Relaxed structures: Sr2SnO4

In Sr2SnO4, one Sn atom in 4 was replaced by V, Ge or Bi. All runs used one cell of 28 atoms, in which the atoms and the lattice relaxed.

Sr2SnO4 (P42/ncm), relaxed in PBEsol (our DFT code):
{"group": "P4_2/ncm", "origin": 2, "cell": {"a": 5.79, "c": 12.346}, "sites": [["O", "4a", 0.25, 0.75, 0], ["O", "4e", 0.25, 0.25, 0.0304], ["O", "8i", 0.0438, 0.0438, 0.8361], ["Sn", "4d", 0, 0, 0], ["Sr", "8i", 0.0147, 0.0147, 0.3533]]}

Sr2SnO4 (P42/ncm), relaxed in HISS (our DFT code):
{"group": "P4_2/ncm", "origin": 2, "cell": {"a": 5.725, "c": 12.451}, "sites": [["O", "4a", 0.25, 0.75, 0], ["O", "4e", 0.25, 0.25, 0.0232], ["O", "8i", 0.0351, 0.0351, 0.838], ["Sn", "4d", 0, 0, 0], ["Sr", "8i", 0.0116, 0.0116, 0.3531]]}

V substituting for Sn in Sr2SnO4 (P42/ncm), 1 in 4, spin-polarized, relaxed in PBEsol (our DFT code):
{"group": "C2/m", "cell": {"a": 8.102, "b": 8.071, "c": 12.309, "beta": 90.02}, "sites": [["O", "4g", 0, 0.2442, 0], ["O", "4h", 0, 0.2481, 0.5], ["O", "4i", 0.0296, 0, 0.8487], ["O", "4i", 0.0358, 0.5, 0.164], ["O", "4i", 0.2445, 0, 0.0203], ["O", "4i", 0.25, 0.5, 0.4708], ["O", "8j", 0.2497, 0.2104, 0.334], ["Sn", "2b", 0, 0.5, 0], ["Sn", "4f", 0.25, 0.25, 0.5], ["Sr", "4i", 0.0124, 0, 0.3496], ["Sr", "4i", 0.0132, 0.5, 0.6478], ["Sr", "8j", 0.2491, 0.2392, 0.8594], ["V", "2a", 0, 0, 0]]}

V substituting for Sn in Sr2SnO4 (P42/ncm), 1 in 4, spin-polarized, relaxed in r2SCAN (VASP):
{"group": "C2/m", "cell": {"a": 8.092, "b": 8.074, "c": 12.495, "beta": 90.05}, "sites": [["O", "4g", 0, 0.2449, 0], ["O", "4h", 0, 0.2481, 0.5], ["O", "4i", 0.0209, 0, 0.849], ["O", "4i", 0.0257, 0.5, 0.1629], ["O", "4i", 0.2451, 0, 0.0143], ["O", "4i", 0.2498, 0.5, 0.478], ["O", "8j", 0.2497, 0.2194, 0.3352], ["Sn", "2b", 0, 0.5, 0], ["Sn", "4f", 0.25, 0.25, 0.5], ["Sr", "4i", 0.0089, 0, 0.3498], ["Sr", "4i", 0.0099, 0.5, 0.6479], ["Sr", "8j", 0.2497, 0.243, 0.859], ["V", "2a", 0, 0, 0]]}

V substituting for Sn in Sr2SnO4 (P42/ncm), 1 in 4, spin-polarized, relaxed in HISS (our DFT code):
{"group": "C2/m", "cell": {"a": 8.014, "b": 7.999, "c": 12.411, "beta": 90.05}, "sites": [["O", "4g", 0, 0.245, 0], ["O", "4h", 0, 0.2497, 0.5], ["O", "4i", 0.0193, 0, 0.8501], ["O", "4i", 0.0242, 0.5, 0.1622], ["O", "4i", 0.2452, 0, 0.0132], ["O", "4i", 0.2488, 0, 0.5205], ["O", "8j", 0.2495, 0.2207, 0.336], ["Sn", "2b", 0, 0.5, 0], ["Sn", "4f", 0.25, 0.25, 0.5], ["Sr", "4i", 0.0093, 0, 0.3497], ["Sr", "4i", 0.0095, 0.5, 0.6481], ["Sr", "8j", 0.2499, 0.2434, 0.8587], ["V", "2a", 0, 0, 0]]}

V substituting for Sn in Sr2SnO4 (P42/ncm), 1 in 4, spin-polarized, relaxed in HSE06 (VASP):
{"group": "C2/m", "cell": {"a": 8.091, "b": 8.072, "c": 12.434, "beta": 90.04}, "sites": [["O", "4g", 0, 0.2449, 0], ["O", "4h", 0, 0.2489, 0.5], ["O", "4i", 0.0235, 0, 0.85], ["O", "4i", 0.0296, 0.5, 0.1627], ["O", "4i", 0.2452, 0, 0.0164], ["O", "4i", 0.2494, 0, 0.5241], ["O", "8j", 0.2496, 0.2162, 0.3355], ["Sn", "2b", 0, 0.5, 0], ["Sn", "4f", 0.25, 0.25, 0.5], ["Sr", "4i", 0.0108, 0, 0.3497], ["Sr", "4i", 0.0112, 0.5, 0.648], ["Sr", "8j", 0.2498, 0.2415, 0.859], ["V", "2a", 0, 0, 0]]}

Ge substituting for Sn in Sr2SnO4 (P42/ncm), 1 in 4, relaxed in PBEsol (our DFT code):
{"group": "C2/m", "cell": {"a": 8.069, "b": 8.029, "c": 12.363, "beta": 90.02}, "sites": [["Ge", "2a", 0, 0, 0], ["O", "4g", 0, 0.2412, 0], ["O", "4h", 0, 0.251, 0.5], ["O", "4i", 0.0255, 0, 0.8475], ["O", "4i", 0.03, 0.5, 0.163], ["O", "4i", 0.2418, 0, 0.018], ["O", "4i", 0.2485, 0, 0.5289], ["O", "8j", 0.2497, 0.212, 0.3343], ["Sn", "2b", 0, 0.5, 0], ["Sn", "4f", 0.25, 0.25, 0.5], ["Sr", "4i", 0.0116, 0, 0.3478], ["Sr", "4i", 0.0123, 0.5, 0.6477], ["Sr", "8j", 0.2495, 0.2409, 0.8578]]}

Bi substituting for Sn in Sr2SnO4 (P42/ncm), 1 in 4, spin-polarized, relaxed in PBEsol (our DFT code):
{"group": "C2/m", "cell": {"a": 8.308, "b": 8.352, "c": 12.336, "beta": 90.02}, "sites": [["Bi", "2a", 0, 0, 0], ["O", "4g", 0, 0.2572, 0], ["O", "4h", 0, 0.2499, 0.5], ["O", "4i", 0.0546, 0.5, 0.8344], ["O", "4i", 0.0584, 0, 0.1743], ["O", "4i", 0.2426, 0.5, 0.0405], ["O", "4i", 0.2497, 0.5, 0.5318], ["O", "8j", 0.2499, 0.201, 0.6623], ["Sn", "2b", 0, 0.5, 0], ["Sn", "4f", 0.25, 0.25, 0.5], ["Sr", "4i", 0.0169, 0.5, 0.3545], ["Sr", "4i", 0.0182, 0, 0.6415], ["Sr", "8j", 0.2486, 0.2691, 0.8493]]}

Bi substituting for Sn in Sr2SnO4 (P42/ncm), 1 in 4, spin-polarized, relaxed in r2SCAN (VASP):
{"group": "C2/m", "cell": {"a": 8.308, "b": 8.348, "c": 12.512, "beta": 90.06}, "sites": [["Bi", "2a", 0, 0, 0], ["O", "4g", 0, 0.2576, 0], ["O", "4h", 0, 0.2501, 0.5], ["O", "4i", 0.0499, 0.5, 0.8356], ["O", "4i", 0.0529, 0, 0.1733], ["O", "4i", 0.2422, 0.5, 0.0366], ["O", "4i", 0.2499, 0.5, 0.5275], ["O", "8j", 0.25, 0.2067, 0.661], ["Sn", "2b", 0, 0.5, 0], ["Sn", "4f", 0.25, 0.25, 0.5], ["Sr", "4i", 0.014, 0.5, 0.3544], ["Sr", "4i", 0.0158, 0, 0.6415], ["Sr", "8j", 0.2488, 0.2665, 0.8492]]}

Bi substituting for Sn in Sr2SnO4 (P42/ncm), 1 in 4, spin-polarized, relaxed in HISS (our DFT code):
{"group": "C2/m", "cell": {"a": 8.235, "b": 8.264, "c": 12.424, "beta": 90.02}, "sites": [["Bi", "2a", 0, 0, 0], ["O", "4g", 0, 0.2572, 0], ["O", "4h", 0, 0.25, 0.5], ["O", "4i", 0.049, 0.5, 0.836], ["O", "4i", 0.0518, 0, 0.1722], ["O", "4i", 0.2426, 0.5, 0.034], ["O", "4i", 0.2499, 0.5, 0.5265], ["O", "8j", 0.2499, 0.2072, 0.6601], ["Sn", "2b", 0, 0.5, 0], ["Sn", "4f", 0.25, 0.25, 0.5], ["Sr", "4i", 0.0145, 0.5, 0.3544], ["Sr", "4i", 0.016, 0, 0.6417], ["Sr", "8j", 0.2487, 0.2669, 0.8489]]}

Bi substituting for Sn in Sr2SnO4 (P42/ncm), 1 in 4, spin-polarized, relaxed in HSE06 (VASP):
{"group": "C2/m", "cell": {"a": 8.306, "b": 8.338, "c": 12.46, "beta": 90.02}, "sites": [["Bi", "2a", 0, 0, 0], ["O", "4g", 0, 0.2571, 0], ["O", "4h", 0, 0.2499, 0.5], ["O", "4i", 0.0508, 0.5, 0.8356], ["O", "4i", 0.0537, 0, 0.1727], ["O", "4i", 0.2427, 0.5, 0.0362], ["O", "4i", 0.2498, 0.5, 0.5285], ["O", "8j", 0.2499, 0.2051, 0.6607], ["Sn", "2b", 0, 0.5, 0], ["Sn", "4f", 0.25, 0.25, 0.5], ["Sr", "4i", 0.0155, 0.5, 0.3545], ["Sr", "4i", 0.0169, 0, 0.6416], ["Sr", "8j", 0.2486, 0.2679, 0.849]]}
